Computed properties of Bi2Te2O7 (C2/m)

The starting structure is a calculated one from the Alexandria database (agm003317709).

How was it computed?
HSE06: hybrid DFT (our DFT code), gave the structure
r2SCAN: meta-GGA DFT (our DFT code), relaxed for itself
DD-r2SCANH+SOC: dielectric-dependent hybrid DFT (our DFT code), at the HSE06 geometry

Computing times, on virtual CPUs of a shared AMD EPYC server
Method | k-points | One run
HSE06 (our DFT code) | 5×5×5 | 64 s on 4 CPUs
HSE06 (VASP) | 3×3×3 | not given
r2SCAN (our DFT code) | 5×5×5 | 84 s on 1 CPU
r2SCAN+rVV10 (our DFT code) | 5×5×5 | 36 s on 1 CPU
DD-r2SCANH+SOC (our DFT code) | 3×3×3 | 3.1 min on 4 CPUs
HSE06+BSE (VASP) | 5×5×5 | not given
One run is the wall time to compute the 11-atom cell from scratch, at fixed geometry with those k-points, plus any analysis of its bands, orbitals and charges, which differs between methods. One run of DD-r2SCANH+SOC (our DFT code) leaves out the run for its permittivity. Semilocal runs correct the energies, forces and stresses of HSE06 (VASP) for a coarse k-mesh, and a single run's time leaves them out. The time of a method with +BSE in its name includes its semilocal bands and screening, but not the run whose gap it borrows.

DD-r2SCANH is a dielectric-dependent global hybrid on r2SCAN, whose share of exact exchange is 1/ε∞. By the cell's electronic permittivity in r2SCAN, 1/ε∞ is 22.8%.

Where are the atoms?
The crystal is monoclinic (C2/m). Its primitive cell in extended XYZ format, in Å:
11
Lattice="4.0415 -4.0217 -0.0473 4.0415 4.0217 -0.0473 -0.8447 0 5.9694" pbc="T T T"
O -0.422 0 2.985
O 3.836 0 1.261
O 3.403 0 4.613
O 1.21 1.459 4.645
O 6.028 -1.459 1.23
O 6.028 1.459 1.23
O 1.21 -1.459 4.645
Te 1.487 0 3.488
Te 5.752 0 2.386
Bi 4.042 -1.729 -0.047
Bi 4.042 1.729 -0.047

Bi has 6 O at 2.18 to 2.58 Å; Te has 4 O at 1.88 to 2.22 Å.

What does the calculation predict?
Band gap (eV): HSE06 gives 3.61, r2SCAN gives 2.95, DD-r2SCANH+SOC gives 4.26
Formation energy (eV/atom): HSE06 gives −1.038, r2SCAN gives −1.176
Volume per atom (Å³): HSE06 gives 17.61, r2SCAN gives 16.84
Harmonic-mean electron mass (m_e): r2SCAN gives 0.693

In HSE06 the gap is indirect; the conduction edge is mainly Te p and Bi p. LDA in the program VASP disagrees on the volume per atom, giving 15.20 Å³. Excitons were added by the Bethe-Salpeter equation (HSE06+BSE, in VASP), on r2SCAN bands moved rigidly to the gap of HSE06. The equation's k-mesh and limited bands can put its refractive index 5% off, or 10% near the absorption edge. HSE06's gap is often 1 to 3 eV too narrow in a wide-gap crystal, and about 1 eV in a thin film, which puts the excitons too low by as much, and an index up to 15% too high. In HSE06+BSE, the mean refractive index at 589 nm is 2.34.

What is known of its stability?
At 0 K, PBEsol in our DFT code finds it unstable, with imaginary vibration at the zone centre (down to 73i cm⁻¹).